Relaxed structures: Pd6AlSn2

Films of Pd6AlSn2 with (10-10) faces were cut to different thicknesses. Each has the bulk's composition, and bare surfaces. Indices refer to the conventional cell of the ordered crystal (P-62m). The in-plane lattice was held at the bulk's, and all atoms relaxed.

Pd6AlSn2 (P-62m), relaxed in PBEsol:
{"group": "P-62m", "cell": {"a": 7.008, "c": 3.377}, "sites": [["Al", "1a", 0, 0, 0], ["Pd", "3f", 0, 0.6206, 0], ["Pd", "3g", 0, 0.2577, 0.5], ["Sn", "2d", "1/3", "2/3", 0.5]]}

The (10-10) surface of Pd6AlSn2 (P-62m), 6.1 Å film, relaxed in r2SCAN:
9
Lattice="7.0194 0 0 0 3.4351 0 0 0 17.6053" pbc="T T F"
Pd 2.117 0 6.655
Sn 0.028 1.718 6.772
Pd 4.386 1.718 7.199
Al 3.582 0 8.803
Pd 6.152 0 8.803
Pd 1.772 1.718 8.803
Pd 4.386 1.718 10.407
Sn 0.028 1.718 10.833
Pd 2.117 0 10.951

The (10-10) surface of Pd6AlSn2 (P-62m), 6.1 Å film, relaxed in PBEsol:
9
Lattice="7.0077 0 0 0 3.3767 0 0 0 17.6053" pbc="T T F"
Pd 2.132 0 6.657
Sn 0.023 1.688 6.763
Pd 4.383 1.688 7.184
Al 3.574 0 8.803
Pd 6.139 0 8.803
Pd 1.738 1.688 8.803
Pd 4.383 1.688 10.422
Sn 0.023 1.688 10.842
Pd 2.132 0 10.949

The (10-10) surface of Pd6AlSn2 (P-62m), 12.1 Å film, relaxed in r2SCAN:
18
Lattice="7.0194 0 0 0 3.4351 0 0 0 23.6743" pbc="T T F"
Pd 2.076 0 6.672
Sn 0.006 1.718 6.74
Pd 4.365 1.718 7.237
Al 3.535 0 8.793
Pd 6.167 0 8.767
Pd 1.737 1.718 8.847
Pd 4.434 1.718 10.358
Sn 0.024 1.718 10.816
Pd 2.224 0 11.13
Pd 5.734 0 12.544
Sn 3.533 1.718 12.859
Pd 0.925 1.718 13.317
Pd 5.247 1.718 14.827
Al 0.025 0 14.881
Pd 2.657 0 14.907
Pd 0.855 1.718 16.437
Sn 3.515 1.718 16.934
Pd 5.585 0 17.003

The (10-10) surface of Pd6AlSn2 (P-62m), 12.1 Å film, relaxed in PBEsol:
18
Lattice="7.0077 0 0 0 3.3767 0 0 0 23.6743" pbc="T T F"
Pd 2.094 0 6.671
Sn 0.003 1.688 6.735
Pd 4.363 1.688 7.224
Al 3.529 0 8.801
Pd 6.153 0 8.768
Pd 1.711 1.688 8.843
Pd 4.434 1.688 10.379
Sn 0.021 1.688 10.813
Pd 2.219 0 11.124
Pd 5.722 0 12.55
Sn 3.525 1.688 12.861
Pd 0.931 1.688 13.296
Pd 5.215 1.688 14.831
Al 0.025 0 14.874
Pd 2.649 0 14.906
Pd 0.859 1.688 16.45
Sn 3.507 1.688 16.94
Pd 5.598 0 17.003

The (10-10) surface of Pd6AlSn2 (P-62m), 18.2 Å film, relaxed in r2SCAN:
27
Lattice="7.0194 0 0 0 3.4351 0 0 0 29.7432" pbc="T T F"
Pd 2.074 0 6.668
Sn 7.018 1.718 6.747
Pd 4.358 1.718 7.232
Al 3.528 0 8.788
Pd 6.159 0 8.771
Pd 1.729 1.718 8.844
Pd 4.429 1.718 10.349
Sn 0.018 1.718 10.82
Pd 2.213 0 11.118
Pd 5.706 0 12.554
Sn 3.524 1.718 12.851
Pd 0.909 1.718 13.32
Al 0.01 0 14.872
Pd 2.672 0 14.872
Pd 5.241 1.718 14.872
Pd 0.909 1.718 16.423
Sn 3.524 1.718 16.893
Pd 5.706 0 17.189
Pd 2.213 0 18.625
Sn 0.018 1.718 18.924
Pd 4.429 1.718 19.394
Pd 1.729 1.718 20.899
Al 3.528 0 20.955
Pd 6.159 0 20.972
Pd 4.358 1.718 22.511
Sn 7.018 1.718 22.996
Pd 2.074 0 23.075

The (10-10) surface of Pd6AlSn2 (P-62m), 18.2 Å film, relaxed in PBEsol:
27
Lattice="7.0077 0 0 0 3.3767 0 0 0 29.7432" pbc="T T F"
Pd 2.092 0 6.671
Sn 7.006 1.688 6.743
Pd 4.359 1.688 7.222
Al 3.525 0 8.798
Pd 6.147 0 8.775
Pd 1.704 1.688 8.844
Pd 4.43 1.688 10.374
Sn 0.016 1.688 10.822
Pd 2.208 0 11.115
Pd 5.695 0 12.562
Sn 3.514 1.688 12.855
Pd 0.913 1.688 13.304
Al 0.009 0 14.872
Pd 2.66 0 14.872
Pd 5.211 1.688 14.872
Pd 0.913 1.688 16.439
Sn 3.514 1.688 16.889
Pd 5.695 0 17.181
Pd 2.208 0 18.628
Sn 0.016 1.688 18.921
Pd 4.43 1.688 19.37
Al 3.525 0 20.945
Pd 1.704 1.688 20.899
Pd 6.147 0 20.969
Pd 4.359 1.688 22.521
Sn 7.006 1.688 23
Pd 2.092 0 23.072
